Crystal record: Ca2AuN (Fm-3m)

The starting structure is that of Ba2AuAs (Fm-3m), with Ba replaced by Ca and As replaced by N.

Method
We optimised the atoms and lattice with plane-wave r2SCAN in VASP, keeping the symmetry. For comparison we relaxed it with PBEsol (GPAW) and the machine-learned potential MACE-MPA-0.

Computing times, on virtual CPUs of a shared server
Method | k-points | One run
r2SCAN (VASP) | 8×8×8 | not given
r2SCAN (GPAW) | 8×8×8 | 2.1 min on 2 CPUs
PBEsol (GPAW) | 8×8×8 | 47 s on 2 CPUs
LAK (VASP) | 8×8×8 | not given
HSE06@PBE (GPAW) | 5×5×5 | 2.4 min on 2 CPUs
G0W0@PBE (VASP) | 4×4×4 | not given
MACE-MPA-0 | n/a | under 1 s on 1 CPU
One run is the wall time to compute the 4-atom cell from scratch, at fixed geometry with those k-points, plus any analysis of its bands, orbitals and charges, which differs between methods.

A machine-learned potential finds that this structure, once disturbed, distorts and gains at least 215 meV per atom. In r2SCAN, the conduction edge lies off the points of symmetry and was only roughly located, which at times puts the electron mass 10% or more off.

Structure
The crystal is cubic (Fm-3m). Its primitive cell in JSON:
{"lattice_angstrom": [[0.0, 3.3578, 3.3578], [3.3578, 0.0, 3.3578], [3.3578, 3.3578, 0.0]], "species": ["N", "Ca", "Ca", "Au"], "fractional": [[0.5, 0.5, 0.5], [0.75, 0.75, 0.75], [0.25, 0.25, 0.25], [0.0, 0.0, 0.0]]}

Properties
Property | r2SCAN | PBEsol | MACE-MPA-0
Band gap (eV) | 0.47 | 0.24 | n/a
Formation energy (eV/atom) | −0.353 | −0.270 | −0.268
Volume per atom (Å³) | 18.93 | 18.53 | 20.02
Harmonic-mean electron mass (m_e) | 0.171 | n/a | n/a
Harmonic-mean hole mass (m_e) | 0.25 | n/a | n/a
Highest TO phonon at Γ (cm⁻¹) | n/a | 219 | 214

In r2SCAN the gap is indirect; the conduction edge is mainly Ca d and Au p. The hybrid HSE06@PBE in the program GPAW disagrees on the band gap, giving 0.94 eV.

Experiment
A sample of this composition has been made, with a cell that fits Cmcm (quoted by Henry and Weller, 1998).

Stability
At 0 K, PBEsol finds it unstable against strain.